Relaxed structures: Mg4BC

The C and B atoms of Mg4BC were arranged in different patterns on the sites that they share. All patterns used one cell of 12 atoms with 4 of these sites, and the atoms and the lattice relaxed.

Mg4BC (P3m1), relaxed in TM (VASP):
{"group": "P3m1", "cell": {"a": 2.933, "c": 11.649}, "sites": [["B", "1b", "1/3", "2/3", 0.9991], ["C", "1a", 0, 0, 0.0003], ["Mg", "1a", 0, 0, 0.3866], ["Mg", "1b", "1/3", "2/3", 0.6142], ["Mg", "1c", "2/3", "1/3", 0.161], ["Mg", "1c", "2/3", "1/3", 0.8388]]}

Mg4BC (P-3m1), P-3m1 order with 100% unlike pairs, relaxed in PBEsol (VASP):
{"group": "P-3m1", "cell": {"a": 2.941, "c": 23.527}, "sites": [["B", "2d", "1/3", "2/3", 0.2507], ["C", "2d", "1/3", "2/3", 0.7501], ["Mg", "2c", 0, 0, 0.1701], ["Mg", "2c", 0, 0, 0.3305], ["Mg", "2d", "1/3", "2/3", 0.443], ["Mg", "2d", "1/3", "2/3", 0.9431]]}

Mg4BC (P-3m1), P-3m1 order with 100% unlike pairs, relaxed in TM (VASP):
{"group": "P-3m1", "cell": {"a": 2.932, "c": 23.317}, "sites": [["B", "2d", "1/3", "2/3", 0.2507], ["C", "2d", "1/3", "2/3", 0.7502], ["Mg", "2c", 0, 0, 0.1697], ["Mg", "2c", 0, 0, 0.3309], ["Mg", "2d", "1/3", "2/3", 0.443], ["Mg", "2d", "1/3", "2/3", 0.9432]]}

Mg4BC (P-3m1), P-3m1 order with 0% unlike pairs, unstable to distortion according to a learned potential, relaxed in r2SCAN (VASP):
{"group": "P-3m1", "cell": {"a": 3.005, "c": 22.895}, "sites": [["B", "2d", "1/3", "2/3", 0.5007], ["C", "2d", "1/3", "2/3", 0.9874], ["Mg", "2c", 0, 0, 0.0858], ["Mg", "2c", 0, 0, 0.4267], ["Mg", "2d", "1/3", "2/3", 0.1985], ["Mg", "2d", "1/3", "2/3", 0.6876]]}

Mg4BC (P-3m1), P-3m1 order with 0% unlike pairs, unstable to distortion according to a learned potential, relaxed in PBEsol (VASP):
{"group": "P-3m1", "cell": {"a": 2.99, "c": 23.099}, "sites": [["B", "2d", "1/3", "2/3", 0.5006], ["C", "2d", "1/3", "2/3", 0.9886], ["Mg", "2c", 0, 0, 0.0865], ["Mg", "2c", 0, 0, 0.4269], ["Mg", "2d", "1/3", "2/3", 0.1991], ["Mg", "2d", "1/3", "2/3", 0.6872]]}

Mg4BC (P-3m1), P-3m1 order with 0% unlike pairs, unstable to distortion according to a learned potential, relaxed in TM (VASP):
{"group": "P-3m1", "cell": {"a": 2.988, "c": 22.81}, "sites": [["B", "2d", "1/3", "2/3", 0.5007], ["C", "2d", "1/3", "2/3", 0.9877], ["Mg", "2c", 0, 0, 0.0863], ["Mg", "2c", 0, 0, 0.4265], ["Mg", "2d", "1/3", "2/3", 0.1989], ["Mg", "2d", "1/3", "2/3", 0.6875]]}
